Relaxed structures: TiSi2

One point defect at a time was put into TiSi2: Si vacancy (8-fold site); Ti vacancy; B interstitial. The perfect cell has 30 atoms. Its lattice was held, and the atoms relaxed.

A neutral Si vacancy (8-fold site) in TiSi2 (Cmcm), 30-atom cell, relaxed in PBEsol (VASP):
29
Lattice="1.7591 6.6757 3.557 -1.7591 6.6757 -3.557 -7.0364 0 3.557" pbc="T T T"
Si -3.509 5.878 -0.897
Ti -5.236 8.013 -0.897
Ti -1.764 8.039 -0.882
Si -1.778 3.346 -0.843
Si 0.098 3.328 0.818
Ti -5.277 5.349 0.844
Si -5.351 10.002 0.792
Si -1.759 0.812 0.889
Ti -1.759 5.318 0.889
Si -3.519 7.449 0.905
Si 0.001 7.449 0.874
Si -7.031 7.526 0.885
Si -1.759 10.002 0.889
Ti -3.522 11.994 0.883
Ti 0.004 11.994 0.896
Si -3.616 3.328 0.961
Si -1.74 3.346 2.622
Si -3.569 10.03 2.641
Si -6.991 5.813 2.657
Si -3.564 5.813 2.678
Si -0.009 5.878 2.675
Ti -5.277 8.039 2.668
Ti -1.755 8.039 2.66
Si -6.985 10.03 2.694
Si -5.277 12.578 2.668
Ti -5.277 5.349 4.492
Si -3.523 7.526 4.451
Si -5.203 10.002 4.543
Ti -5.318 8.013 6.232

A neutral Ti vacancy in TiSi2 (Cmcm), 30-atom cell, relaxed in PBEsol (VASP):
29
Lattice="1.7591 6.6757 3.557 -1.7591 6.6757 -3.557 -7.0364 0 3.557" pbc="T T T"
Si -1.745 3.291 -0.885
Si -3.526 5.889 -0.909
Ti -1.751 8.029 -0.868
Si -1.652 0.859 0.829
Si -7.165 7.553 0.804
Si -0.002 3.242 0.864
Si -3.518 3.329 0.889
Ti -5.282 5.292 0.901
Ti -1.754 5.292 0.878
Si -3.518 7.45 0.889
Si -5.271 10.006 0.887
Si -1.765 10.006 0.892
Ti -3.518 11.982 0.889
Ti 0.012 11.964 0.917
Si 0.129 7.553 0.975
Ti -5.285 8.029 2.646
Ti -3.522 1.341 2.665
Si -5.291 3.291 2.664
Si -1.755 3.347 2.669
Si -3.511 5.889 2.688
Si 0.033 5.898 2.668
Si -7.036 5.985 2.668
Ti -1.755 8.017 2.671
Si -7.036 10.034 2.668
Si -3.522 10.023 2.666
Si -5.311 12.574 2.667
Ti -5.289 5.288 4.418
Si -3.625 7.535 4.507
Si -5.275 9.917 4.471

A neutral B interstitial in TiSi2 (Cmcm), 30-atom cell, relaxed in PBEsol (VASP):
31
Lattice="1.7591 6.6757 3.557 -1.7591 6.6757 -3.557 -7.0364 0 3.557" pbc="T T T"
Ti -1.791 5.379 -2.431
Si -1.758 3.352 -0.863
Ti -1.761 8.176 -0.89
Si -3.592 5.984 -0.837
Si 0 3.403 0.849
Ti -1.757 5.371 0.834
Si -5.255 10.088 0.85
Si -1.778 0.893 0.926
Si -3.518 3.409 0.889
Ti -5.279 5.371 0.945
Si -7.024 7.618 0.906
Si -3.518 7.613 0.889
Si -0.012 7.618 0.872
Si -1.781 10.088 0.929
Si -5.279 3.352 2.642
Si -3.444 5.984 2.615
Ti -7.036 1.368 2.668
Ti -3.536 1.434 2.669
Si -1.748 3.433 2.654
Si -7.036 6.034 2.668
Si -0.092 5.979 2.653
Ti -1.741 8.11 2.666
Ti -5.276 8.176 2.668
Si -7.036 10.114 2.668
Si -3.529 10.109 2.681
Si -5.185 12.655 2.682
Ti -5.246 5.379 4.209
Ti -1.759 5.376 4.446
Si -3.499 7.568 4.41
Si -5.277 10.079 4.486
B -5.277 5.454 6.225
